Crystal record: La5Cu4Al (P4/mmm)

La5Cu4Al was derived from Sc5Cu4Al (P4/mmm) by replacing Sc by La.

r2SCAN: meta-GGA DFT (our DFT code), gave the structure
HSE06: hybrid DFT (our DFT code), relaxed for itself
PBEsol: plane-wave DFT (our DFT code), relaxed for itself

Computing times, on virtual CPUs of a shared AMD EPYC server
Method | k-points | One run
r2SCAN (our DFT code) | 9×9×2 | 70 s on 1 CPU
PBEsol (our DFT code) | 9×9×2 | 57 s on 1 CPU
OFR2 (VASP) | 9×9×2 | not given
r2SCAN+SOC (our DFT code) | 9×9×2 | 78 s on 2 CPUs
HSE06 (our DFT code) | 9×9×2 | 43 s on 8 CPUs
One run is the wall time to compute the 10-atom cell from scratch, at fixed geometry with those k-points, plus any analysis of its bands, orbitals and charges, which differs between methods.

A machine-learned potential finds that this structure, once disturbed, distorts and gains at least 5 meV per atom. HSE06 tends to make a metal's bands too wide and its moments too large, so a GGA is often nearer to measurement. The density of states is a broadened average over interpolated bands, and can be 20% or more from the value at the Fermi level itself.

Formation energy (eV/atom): r2SCAN gives −0.172, HSE06 gives −0.209, PBEsol gives −0.131
Volume per atom (Å³): r2SCAN gives 24.92, HSE06 gives 25.50, PBEsol gives 23.72
Bulk modulus (GPa): r2SCAN gives 55, PBEsol gives 58
Density of states at E_F (states/eV per atom): r2SCAN gives 0.68, HSE06 gives 0.53, PBEsol gives 0.88
Shear modulus (GPa): r2SCAN gives 23, PBEsol gives 21
Debye temperature from elasticity (K): r2SCAN gives 215, PBEsol gives 204

It has no band gap in r2SCAN. It has none in HSE06 either. With 12×12×3 k-points in place of 9×9×2, r2SCAN gives a density of states at E_F of 0.74 states/eV per atom.

At 0 K, PBEsol finds no imaginary vibration at the zone centre, though the machine-learned potential PET-OMat-S finds it unstable, with imaginary vibration in a supercell of 40 atoms (down to 30i cm⁻¹).

data_La5Cu4Al
_symmetry_space_group_name_H-M 'P4/mmm'
_symmetry_Int_Tables_number 123
_cell_length_a 3.663
_cell_length_b 3.663
_cell_length_c 18.578
_cell_angle_alpha 90
_cell_angle_beta 90
_cell_angle_gamma 90
loop_
_atom_site_label
_atom_site_fract_x
_atom_site_fract_y
_atom_site_fract_z
Al1 0.5 0.5 0.5
La1 0 0 0
La2 0 0 0.1957
La3 0 0 0.3912
Cu1 0.5 0.5 0.0967
Cu2 0.5 0.5 0.292